Crystal record: Pd4Ni2Ge3 (Amm2)

Pd4Ni2Ge3 was modelled from Pt4Ni2Ge3 (Amm2; itself made from Pt2Ge by substitution) by replacing Pt by Pd.

GPAW relaxed the cell in PBEsol, with GPAW's PBE PAW data sets, plane waves to 600 eV, Gaussian smearing of 0.1 eV. A copy was also relaxed with the machine-learned potential PET-OMat-S and PBE (VASP).

Computing times, on virtual CPUs of a shared server
Method | k-points | One run
PBEsol (GPAW) | 10×6×6 | 4 min on 6 CPUs
PBE (VASP) | 10×6×6 | not given
SCAN (VASP) | 10×6×6 | not given
PET-OMat-S | n/a | under 1 s on 1 CPU
One run is the wall time to compute the 9-atom cell from scratch, at fixed geometry with those k-points, plus any analysis of its bands, orbitals and charges, which differs between methods.

The density of states is a broadened average over interpolated bands, and can be 20% or more from the value at the Fermi level itself. The properties listed below are for a state with no moment on Ni.

Property | Method and value
Formation energy (eV/atom) | PBEsol gives −0.431, PET-OMat-S gives −0.384, PBE gives −0.381
Volume per atom (Å³) | PBEsol gives 13.80, PET-OMat-S gives 14.41, PBE gives 14.45
Bulk modulus (GPa) | PET-OMat-S gives 154
Density of states at E_F (states/eV per atom) | PBEsol gives 0.33, PBE gives 0.34

It has no band gap in PBEsol, and the states at the Fermi level are mainly Ni d and Pd d.

At 0 K, PET-OMat-S finds no imaginary vibration in a supercell of 18 atoms.

The crystal is orthorhombic (Amm2). Its primitive cell in JSON:
{"lattice_angstrom": [[0.0, 3.0826, 0.0], [-3.3914, 0.0, -5.9396], [-3.3914, 0.0, 5.9396]], "species": ["Ni", "Ni", "Ge", "Ge", "Ge", "Pd", "Pd", "Pd", "Pd"], "fractional": [[0.5, 0.6199, 0.9962], [0.5, 0.9962, 0.6199], [0.0, 0.3342, 0.67], [0.0, 0.67, 0.3342], [0.5, 0.0002, 0.0002], [0.5, 0.3791, 0.3791], [0.0, 0.7215, 0.7215], [0.0, 0.9929, 0.286], [0.0, 0.286, 0.9929]]}